Relaxed structures: Zn2SSe

Films of Zn2SSe with (010) faces were cut to different thicknesses. Each has the bulk's composition, and bare surfaces. Indices refer to the conventional cell of the ordered crystal (Pmc21). On the hexagonal axes of the simpler crystal in which S and Se aren't told apart, (010) is of the type {10-10}. The in-plane lattice was held at the bulk's, and all atoms relaxed.

The (010) surface of Zn2SSe (Pmc21), 6.7 Å film, relaxed in PBEsol (VASP):
8
Lattice="6.3726 0 0 0 3.8806 0 0 0 17.4619" pbc="T T F"
Se 0.799 1.94 6.282
Zn 2.98 1.94 7.112
Zn 0.11 0 7.535
S 4.077 0 7.67
S 0.891 0 9.792
Zn 3.296 0 9.927
Zn 6.166 1.94 10.35
Se 3.985 1.94 11.18

The (010) surface of Zn2SSe (Pmc21), 13.4 Å film, relaxed in PBEsol (VASP):
16
Lattice="6.3726 0 0 0 3.8806 0 0 0 24.1853" pbc="T T F"
Se 0.731 1.94 6.287
Zn 2.921 1.94 7.075
Zn 0.063 0 7.561
S 4.029 0 7.636
S 0.843 0 9.791
Zn 3.173 0 9.832
Zn 0.122 1.94 10.862
Se 4.05 1.94 10.989
Se 0.863 1.94 13.197
Zn 3.308 1.94 13.323
S 4.029 0 14.394
Zn 6.359 0 14.353
S 0.842 0 16.549
Zn 3.25 0 16.625
Zn 6.108 1.94 17.111
Se 3.918 1.94 17.898

The (010) surface of Zn2SSe (Pmc21), 20.2 Å film, relaxed in PBEsol (VASP):
24
Lattice="6.3726 0 0 0 3.8806 0 0 0 30.9088" pbc="T T F"
Se 0.712 1.94 6.296
Zn 2.902 1.94 7.081
Zn 0.048 0 7.572
S 4.012 0 7.632
S 0.826 0 9.799
Zn 3.155 0 9.822
Zn 0.109 1.94 10.873
Se 4.035 1.94 10.975
Se 0.836 1.94 13.209
Zn 3.273 1.94 13.294
S 4.017 0 14.36
Zn 6.345 0 14.386
S 0.83 0 16.549
Zn 3.159 0 16.523
Zn 0.087 1.94 17.615
Se 4.022 1.94 17.7
Se 0.848 1.94 19.934
Zn 3.296 1.94 20.035
S 4.012 0 21.11
Zn 6.341 0 21.087
S 0.826 0 23.277
Zn 3.235 0 23.336
Zn 6.088 1.94 23.828
Se 3.898 1.94 24.612
